Crystal record: ZrSn3S4Se4 (C2/m)

The starting structure is that of SnS2 (Fd-3m), with 1/2 of the S replaced by Se and 1/4 of the Sn replaced by Zr in one ordered arrangement.

Method
r2SCAN: meta-GGA DFT (our DFT code), gave the structure
PBEsol: plane-wave DFT (our DFT code), relaxed for itself
MACE-MPA-0: machine-learned potential, relaxed for itself

Computing times, on virtual CPUs of a shared AMD EPYC server
Method | k-points | One run
r2SCAN (our DFT code) | 5×5×5 | 2.4 min on 1 CPU
r2SCAN (VASP) | 5×5×5 | not given
PBEsol (our DFT code) | 5×5×5 | 63 s on 1 CPU
MS0 (VASP) | 5×5×5 | not given
r2SCAN+D3(BJ)-ATM (our DFT code) | 5×5×5 | 82 s on 1 CPU
HSE06 (VASP) | 2×2×2 | not given
MACE-MPA-0 | n/a | under 1 s on 1 CPU
One run is the wall time to compute the 12-atom cell from scratch, at fixed geometry with those k-points, plus any analysis of its bands, orbitals and charges, which differs between methods. Semilocal runs correct the energies, forces and stresses of HSE06 (VASP) for a coarse k-mesh, and a single run's time leaves them out.

The formation energy's elemental references include the S8 molecule. The density of states is a broadened average over interpolated bands, and can be 20% or more from the value at the Fermi level itself.

Structure
The crystal is monoclinic (C2/m). Its primitive cell in POSCAR format:
ZrSn3S4Se4
1.0
6.5503 -3.7531 -0.0856
6.5503 3.7531 -0.0856
-4.4478 0 6.278
S Se Zr Sn
4 4 1 3
Direct
0.2564 0.2564 0.2386
0.2573 0.2573 0.7717
0.7436 0.7436 0.7614
0.7427 0.7427 0.2283
0.7612 0.2481 0.256
0.2481 0.7612 0.256
0.2388 0.7519 0.744
0.7519 0.2388 0.744
0.5 0.5 0
0 0.5 0
0.5 0 0
0.5 0.5 0.5

Zr has 2 S at 2.57 and 4 Se at 2.73 Å.

Properties
Method | Formation energy (eV/atom) | Bulk modulus (GPa) | Density of states within 0.4 eV of E_F (states/eV per atom) | Shear modulus (GPa)
r2SCAN | −0.713 | n/a | n/a | n/a
PBEsol | −0.596 | 36 | 0.21 | 21
MACE-MPA-0 | −0.600 | 30 | n/a | 18

Stability
At 0 K, PBEsol finds it unstable, with imaginary vibration at the zone centre (down to 40i cm⁻¹).